Relaxed structures: YSc2In3N6

In YSc2In3N6, every In atom was replaced by Al or Ga. Each began in the structure of YSc2In3N6, and the atoms and the lattice relaxed within its symmetry.

YSc2Ga3N6 (C2/m), held on the lattice of YSc2In3N6, relaxed in PBEsol (VASP):
{"group": "C2/m", "cell": {"a": 10.384, "b": 4.639, "c": 6.558, "beta": 108.75}, "sites": [["Ga", "2c", 0, 0, 0.5], ["Ga", "4i", 0.1572, 0.5, 0.865], ["N", "2b", 0, 0.5, 0], ["N", "2d", 0, 0.5, 0.5], ["N", "4i", 0.1496, 0, 0.3691], ["N", "4i", 0.1863, 0, 0.8591], ["Sc", "4i", 0.1662, 0.5, 0.3541], ["Y", "2a", 0, 0, 0]]}
